Computed properties of ZnZrH6 (R-3m)

This crystal was derived from CdZrF6 (R-3m; itself made from BiF3 by substitution) by replacing F by H, then replacing Cd by Zn.

Method
GPAW relaxed the cell in PBEsol, with GPAW's PBE PAW data sets, plane waves to 550 eV, Gaussian smearing of 0.1 eV. A copy was also relaxed with the machine-learned potential PET-OMAD-S.

Computing times, on virtual CPUs of a shared server
Method | k-points | One run
PBEsol (GPAW) | 12×12×12 | 81 s on 6 CPUs
PET-OMAD-S | n/a | under 1 s on 1 CPU
One run is the wall time to compute the 8-atom cell from scratch, at fixed geometry with those k-points, plus any analysis of its bands, orbitals and charges, which differs between methods.

A machine-learned potential finds that this structure, once disturbed, distorts and gains at least 143 meV per atom. The density of states is a broadened average over interpolated bands, and can be 20% or more from the value at the Fermi level itself. The orbitals' densities at the program's own Fermi level add up to more than the PBEsol density of states. Two such values in three are over 10% too low, and some by half.

Structure
The crystal is trigonal, R-3m (No. 166, hexagonal axes), with a = 3.337 Å, c = 16.477 Å. Its sites are H 6c (0, 0, 0.3723), 6c (0, 0, 0.2156), 6c (0, 0, 0.1048); Zr 3b (0, 0, 1/2); Zn 3a (0, 0, 0).

Stability
At 0 K, PET-OMAD-S finds it unstable, with imaginary vibration at the zone centre (down to 107i cm⁻¹).

Properties
Method | Formation energy (eV/atom) | Volume per atom (Å³) | Bulk modulus (GPa) | Density of states at E_F (states/eV per atom)
PBEsol | −0.038 | 6.62 | n/a | 0.08
PET-OMAD-S | −0.065 | 6.64 | 97 | n/a

It has no band gap in PBEsol, and the states at the Fermi level are mainly Zr d and Zn s.